Relaxed structures: Nb5Si3

In Nb5Si3, one Si atom in 12 was replaced by V or W. All runs used one cell of 32 atoms, in which the atoms and the lattice relaxed.

V substituting for Si in Nb5Si3 (P63/mcm), 1 in 12, relaxed in r2SCAN:
{"group": "Amm2", "cell": {"a": 10.521, "b": 13.307, "c": 7.463}, "sites": [["Nb", "2a", 0, 0, 0.2059], ["Nb", "2b", 0.5, 0, 0.2361], ["Nb", "4c", 0.2406, 0, 0.7622], ["Nb", "4d", 0, 0.1259, 0.8756], ["Nb", "4e", 0.5, 0.1248, 0.8726], ["Nb", "8f", 0.1262, 0.1639, 0.4973], ["Nb", "8f", 0.2469, 0.1276, 0.1306], ["Nb", "8f", 0.3754, 0.1692, 0.5044], ["Si", "2a", 0, 0, 0.6013], ["Si", "4c", 0.2687, 0, 0.4024], ["Si", "4d", 0, 0.2002, 0.1958], ["Si", "4e", 0.5, 0.1939, 0.198], ["Si", "8f", 0.2489, 0.1956, 0.805], ["V", "2b", 0.5, 0, 0.5941]]}

V substituting for Si in Nb5Si3 (P63/mcm), 1 in 12, relaxed in HSE06:
{"group": "Amm2", "cell": {"a": 10.493, "b": 13.277, "c": 7.418}, "sites": [["Nb", "2a", 0, 0, 0.1964], ["Nb", "2b", 0.5, 0, 0.2382], ["Nb", "4c", 0.2364, 0, 0.7684], ["Nb", "4d", 0, 0.1261, 0.874], ["Nb", "4e", 0.5, 0.1254, 0.8738], ["Nb", "8f", 0.1262, 0.1636, 0.4964], ["Nb", "8f", 0.2479, 0.1268, 0.1294], ["Nb", "8f", 0.3758, 0.1685, 0.5063], ["Si", "2a", 0, 0, 0.5997], ["Si", "4c", 0.2695, 0, 0.4042], ["Si", "4d", 0, 0.2002, 0.1945], ["Si", "4e", 0.5, 0.1936, 0.1996], ["Si", "8f", 0.249, 0.1964, 0.8047], ["V", "2b", 0.5, 0, 0.5899]]}

W substituting for Si in Nb5Si3 (P63/mcm), 1 in 12, relaxed in r2SCAN:
{"group": "Amm2", "cell": {"a": 10.545, "b": 13.343, "c": 7.473}, "sites": [["Nb", "2a", 0, 0, 0.2055], ["Nb", "2b", 0.5, 0, 0.2316], ["Nb", "4c", 0.239, 0, 0.7615], ["Nb", "4d", 0, 0.1257, 0.8761], ["Nb", "4e", 0.5, 0.1255, 0.8755], ["Nb", "8f", 0.1257, 0.1638, 0.4972], ["Nb", "8f", 0.2465, 0.1281, 0.131], ["Nb", "8f", 0.3741, 0.1704, 0.5041], ["Si", "2a", 0, 0, 0.601], ["Si", "4c", 0.2683, 0, 0.4011], ["Si", "4d", 0, 0.2003, 0.1962], ["Si", "4e", 0.5, 0.1944, 0.1994], ["Si", "8f", 0.248, 0.1953, 0.8051], ["W", "2b", 0.5, 0, 0.5933]]}

W substituting for Si in Nb5Si3 (P63/mcm), 1 in 12, relaxed in HSE06:
{"group": "Amm2", "cell": {"a": 10.514, "b": 13.322, "c": 7.428}, "sites": [["Nb", "2a", 0, 0, 0.1973], ["Nb", "2b", 0.5, 0, 0.2314], ["Nb", "4c", 0.2375, 0, 0.7659], ["Nb", "4d", 0, 0.1258, 0.8754], ["Nb", "4e", 0.5, 0.1262, 0.8758], ["Nb", "8f", 0.1258, 0.1634, 0.4964], ["Nb", "8f", 0.2464, 0.1276, 0.1306], ["Nb", "8f", 0.3742, 0.1703, 0.5051], ["Si", "2a", 0, 0, 0.6004], ["Si", "4c", 0.2693, 0, 0.4028], ["Si", "4d", 0, 0.2005, 0.1954], ["Si", "4e", 0.5, 0.194, 0.2003], ["Si", "8f", 0.248, 0.1958, 0.8048], ["W", "2b", 0.5, 0, 0.5925]]}
